Orthorhombic InGa4N5 from first principles

This crystal was derived from InGa4P5 (Imm2; itself made from GaP by substitution) by replacing P by N.

How was it computed?
VASP relaxed the cell in PBE, with PBE PAW potentials (N, Ga_d, In_d), a 520 eV cutoff, Gaussian smearing of 0.02 eV. That geometry also served for the hybrid HSE06@PBE (GPAW). A copy was also relaxed with the machine-learned potential SevenNet-l3i5.

Computing times, on virtual CPUs of a shared server
Method | k-points | One run
PBE (VASP) | 7×7×7 | not given
HSE06@PBE (GPAW) | 4×4×4 | 12 min on 4 CPUs
SevenNet-l3i5 | n/a | under 1 s on 1 CPU
One run is the wall time to compute the 10-atom cell from scratch, at fixed geometry with those k-points, plus any analysis of its bands, orbitals and charges, which differs between methods.

Where are the atoms?
The crystal is orthorhombic (Imm2). Its primitive cell in fractional coordinates:
a, b, c = 3.278, 4.647, 8.712 Å; α, β, γ = 105.47°, 79.16°, 90°
N 0.8911 0.3709 0.2179
N 0.5 0.7047 0
N 0.1089 0.153 0.7821
N 0.7001 0.5578 0.5997
N 0.2999 0.9581 0.4003
Ga 0.6043 0.3953 0.7914
Ga 0.2029 0.7995 0.5941
Ga 0.7971 0.2054 0.4059
Ga 0.3957 0.6039 0.2086
In 0 0.0012 0

What does the calculation predict?
Property | Method and value
Band gap (eV) | PBE gives 0.84, HSE06@PBE gives 1.94
Formation energy (eV/atom) | PBE gives −0.323, SevenNet-l3i5 gives −0.365
Volume per atom (Å³) | PBE gives 12.54, SevenNet-l3i5 gives 12.55
Bulk modulus (GPa) | SevenNet-l3i5 gives 162
Harmonic-mean electron mass (m_e) | PBE gives 0.102

In PBE the gap is direct; the valence edge is mainly N p; the conduction edge is mainly N s and Ga s. Local-orbital LDA in the program CP2K disagrees on the formation energy, giving −0.657 eV/atom.

What is known of its stability?
At 0 K, SevenNet-l3i5 finds no imaginary vibration in a supercell of 80 atoms.